Relaxed structures: Zr2Si

In Zr2Si, one Si atom in 9 (site 1 of 2) was replaced by Al, Ga or Sn. All runs used one cell of 27 atoms, in which the atoms and the lattice relaxed.

Zr2Si (P31m), relaxed in r2SCAN:
{"group": "P31m", "cell": {"a": 7.377, "c": 3.787}, "sites": [["Si", "1a", 0, 0, 0.9997], ["Si", "2b", "1/3", "2/3", 0.5004], ["Zr", "3c", 0, 0.2563, 0.4999], ["Zr", "3c", 0, 0.595, 0]]}

Zr2Si (P31m), relaxed in PBEsol:
{"group": "P31m", "cell": {"a": 7.312, "c": 3.743}, "sites": [["Si", "1a", 0, 0, 0.0002], ["Si", "2b", "1/3", "2/3", 0.4997], ["Zr", "3c", 0, 0.4052, 0], ["Zr", "3c", 0, 0.7426, 0.5001]]}

Zr2Si (P31m), relaxed in r2SCAN+SOC:
{"group": "P31m", "cell": {"a": 7.379, "c": 3.785}, "sites": [["Si", "1a", 0, 0, 0.9999], ["Si", "2b", "1/3", "2/3", 0.5002], ["Zr", "3c", 0, 0.2564, 0.5], ["Zr", "3c", 0, 0.5951, 0.9999]]}

Zr2Si (P31m), relaxed in HSE06:
{"group": "P31m", "cell": {"a": 7.363, "c": 3.767}, "sites": [["Si", "1a", 0, 0, 0.0002], ["Si", "2b", "1/3", "2/3", 0.4996], ["Zr", "3c", 0, 0.4051, 0.0001], ["Zr", "3c", 0, 0.7446, 0.5001]]}

Al substituting for Si (site 1 of 2) in Zr2Si (P31m), 1 in 9, relaxed in r2SCAN:
{"group": "R3m", "cell": {"a": 12.812, "c": 11.397}, "sites": [["Al", "3a", 0, 0, 0.9998], ["Si", "3a", 0, 0, 0.3329], ["Si", "3a", 0, 0, 0.6672], ["Si", "18c", 0.0008, 0.3338, 0.1668], ["Zr", "9b", 0.0617, 0.5309, 0.6671], ["Zr", "9b", 0.0625, 0.5313, 0.3327], ["Zr", "9b", 0.0633, 0.5316, 0.0001], ["Zr", "9b", 0.1704, 0.0852, 0.5003], ["Zr", "9b", 0.1732, 0.0866, 0.1692], ["Zr", "9b", 0.1733, 0.0866, 0.8305]]}

Al substituting for Si (site 1 of 2) in Zr2Si (P31m), 1 in 9, relaxed in PBEsol:
{"group": "R3m", "cell": {"a": 12.697, "c": 11.258}, "sites": [["Al", "3a", 0, 0, 0.9999], ["Si", "3a", 0, 0, 0.3327], ["Si", "3a", 0, 0, 0.6673], ["Si", "18c", 0.0009, 0.3338, 0.1668], ["Zr", "9b", 0.0611, 0.5306, 0.6671], ["Zr", "9b", 0.0622, 0.5311, 0.3329], ["Zr", "9b", 0.0628, 0.5314, 0.0001], ["Zr", "9b", 0.171, 0.0855, 0.5002], ["Zr", "9b", 0.174, 0.087, 0.8304], ["Zr", "9b", 0.1741, 0.087, 0.1693]]}

Al substituting for Si (site 1 of 2) in Zr2Si (P31m), 1 in 9, relaxed in r2SCAN+SOC:
{"group": "R3m", "cell": {"a": 12.815, "c": 11.39}, "sites": [["Al", "3a", 0, 0, 0.9998], ["Si", "3a", 0, 0, 0.3328], ["Si", "3a", 0, 0, 0.6673], ["Si", "18c", 0.0009, 0.3338, 0.1668], ["Zr", "9b", 0.0616, 0.5308, 0.6671], ["Zr", "9b", 0.0625, 0.5312, 0.3327], ["Zr", "9b", 0.0632, 0.5316, 0], ["Zr", "9b", 0.1703, 0.0852, 0.5004], ["Zr", "9b", 0.1733, 0.0867, 0.1692], ["Zr", "9b", 0.1734, 0.0867, 0.8304]]}

Al substituting for Si (site 1 of 2) in Zr2Si (P31m), 1 in 9, relaxed in HSE06:
{"group": "R3m", "cell": {"a": 12.798, "c": 11.323}, "sites": [["Al", "3a", 0, 0, 0.9998], ["Si", "3a", 0, 0, 0.333], ["Si", "3a", 0, 0, 0.6672], ["Si", "18c", 0.0006, 0.3337, 0.1668], ["Zr", "9b", 0.0618, 0.5309, 0.6671], ["Zr", "9b", 0.0626, 0.5313, 0.3327], ["Zr", "9b", 0.0633, 0.5317, 0], ["Zr", "9b", 0.17, 0.085, 0.5004], ["Zr", "9b", 0.1725, 0.0862, 0.1691], ["Zr", "9b", 0.1727, 0.0864, 0.8306]]}

Ga substituting for Si (site 1 of 2) in Zr2Si (P31m), 1 in 9, relaxed in r2SCAN:
{"group": "R3m", "cell": {"a": 12.814, "c": 11.348}, "sites": [["Ga", "3a", 0, 0, 0], ["Si", "3a", 0, 0, 0.3323], ["Si", "3a", 0, 0, 0.6676], ["Si", "18c", 0.0004, 0.3335, 0.1667], ["Zr", "9b", 0.0608, 0.5304, 0.6667], ["Zr", "9b", 0.0633, 0.5317, 0.9998], ["Zr", "9b", 0.0638, 0.5319, 0.3333], ["Zr", "9b", 0.1705, 0.0852, 0.5], ["Zr", "9b", 0.1728, 0.0864, 0.8327], ["Zr", "9b", 0.1729, 0.0864, 0.1673]]}

Ga substituting for Si (site 1 of 2) in Zr2Si (P31m), 1 in 9, relaxed in PBEsol:
{"group": "R3m", "cell": {"a": 12.698, "c": 11.218}, "sites": [["Ga", "3a", 0, 0, 0.0001], ["Si", "3a", 0, 0, 0.3322], ["Si", "3a", 0, 0, 0.6676], ["Si", "18c", 0.0005, 0.3336, 0.1667], ["Zr", "9b", 0.0605, 0.5302, 0.6668], ["Zr", "9b", 0.063, 0.5315, 0.9998], ["Zr", "9b", 0.0636, 0.5318, 0.3333], ["Zr", "9b", 0.1711, 0.0855, 0.5], ["Zr", "9b", 0.1734, 0.0867, 0.8327], ["Zr", "9b", 0.1736, 0.0868, 0.1674]]}

Ga substituting for Si (site 1 of 2) in Zr2Si (P31m), 1 in 9, relaxed in r2SCAN+SOC:
{"group": "R3m", "cell": {"a": 12.818, "c": 11.342}, "sites": [["Ga", "3a", 0, 0, 0], ["Si", "3a", 0, 0, 0.3322], ["Si", "3a", 0, 0, 0.6678], ["Si", "18c", 0.0005, 0.3335, 0.1667], ["Zr", "9b", 0.0607, 0.5304, 0.6668], ["Zr", "9b", 0.0633, 0.5316, 0.9997], ["Zr", "9b", 0.0639, 0.5319, 0.3334], ["Zr", "9b", 0.1703, 0.0852, 0.5], ["Zr", "9b", 0.1729, 0.0865, 0.1672], ["Zr", "9b", 0.173, 0.0865, 0.8327]]}

Ga substituting for Si (site 1 of 2) in Zr2Si (P31m), 1 in 9, relaxed in HSE06:
{"group": "R3m", "cell": {"a": 12.801, "c": 11.279}, "sites": [["Ga", "3a", 0, 0, 0.9999], ["Si", "3a", 0, 0, 0.3325], ["Si", "3a", 0, 0, 0.6677], ["Si", "18c", 0.0004, 0.3334, 0.1667], ["Zr", "9b", 0.061, 0.5305, 0.6667], ["Zr", "9b", 0.0634, 0.5317, 0.9997], ["Zr", "9b", 0.0637, 0.5318, 0.3333], ["Zr", "9b", 0.1701, 0.085, 0.5002], ["Zr", "9b", 0.1724, 0.0862, 0.1675], ["Zr", "9b", 0.1726, 0.0863, 0.8325]]}

Sn substituting for Si (site 1 of 2) in Zr2Si (P31m), 1 in 9, relaxed in r2SCAN:
{"group": "R3m", "cell": {"a": 12.846, "c": 11.464}, "sites": [["Si", "3a", 0, 0, 0.3336], ["Si", "3a", 0, 0, 0.6671], ["Si", "18c", 0.0012, 0.3337, 0.1668], ["Sn", "3a", 0, 0, 0.999], ["Zr", "9b", 0.0599, 0.5299, 0.668], ["Zr", "9b", 0.0627, 0.5313, 0.3329], ["Zr", "9b", 0.0638, 0.5319, 0.9993], ["Zr", "9b", 0.1698, 0.0849, 0.5005], ["Zr", "9b", 0.1763, 0.0881, 0.1732], ["Zr", "9b", 0.1774, 0.0887, 0.826]]}

Sn substituting for Si (site 1 of 2) in Zr2Si (P31m), 1 in 9, relaxed in PBEsol:
{"group": "R3m", "cell": {"a": 12.732, "c": 11.331}, "sites": [["Si", "3a", 0, 0, 0.3334], ["Si", "3a", 0, 0, 0.6675], ["Si", "18c", 0.0015, 0.3338, 0.1668], ["Sn", "3a", 0, 0, 0.9989], ["Zr", "9b", 0.0597, 0.5299, 0.6679], ["Zr", "9b", 0.0625, 0.5312, 0.3331], ["Zr", "9b", 0.0637, 0.5319, 0.9991], ["Zr", "9b", 0.1701, 0.0851, 0.5006], ["Zr", "9b", 0.1768, 0.0884, 0.1732], ["Zr", "9b", 0.1781, 0.089, 0.826]]}

Sn substituting for Si (site 1 of 2) in Zr2Si (P31m), 1 in 9, relaxed in r2SCAN+SOC:
{"group": "R3m", "cell": {"a": 12.846, "c": 11.461}, "sites": [["Si", "3a", 0, 0, 0.3335], ["Si", "3a", 0, 0, 0.6673], ["Si", "18c", 0.0013, 0.3337, 0.1668], ["Sn", "3a", 0, 0, 0.9989], ["Zr", "9b", 0.06, 0.53, 0.6681], ["Zr", "9b", 0.0628, 0.5314, 0.333], ["Zr", "9b", 0.064, 0.532, 0.9991], ["Zr", "9b", 0.1698, 0.0849, 0.5006], ["Zr", "9b", 0.1764, 0.0882, 0.1731], ["Zr", "9b", 0.1777, 0.0889, 0.8261]]}

Sn substituting for Si (site 1 of 2) in Zr2Si (P31m), 1 in 9, relaxed in HSE06:
{"group": "R3m", "cell": {"a": 12.817, "c": 11.402}, "sites": [["Si", "3a", 0, 0, 0.3336], ["Si", "3a", 0, 0, 0.6671], ["Si", "18c", 0.001, 0.3336, 0.1667], ["Sn", "3a", 0, 0, 0.9991], ["Zr", "9b", 0.0602, 0.5301, 0.6679], ["Zr", "9b", 0.0627, 0.5314, 0.3329], ["Zr", "9b", 0.0637, 0.5318, 0.9993], ["Zr", "9b", 0.1695, 0.0848, 0.5005], ["Zr", "9b", 0.1758, 0.0879, 0.1731], ["Zr", "9b", 0.1769, 0.0884, 0.8262]]}
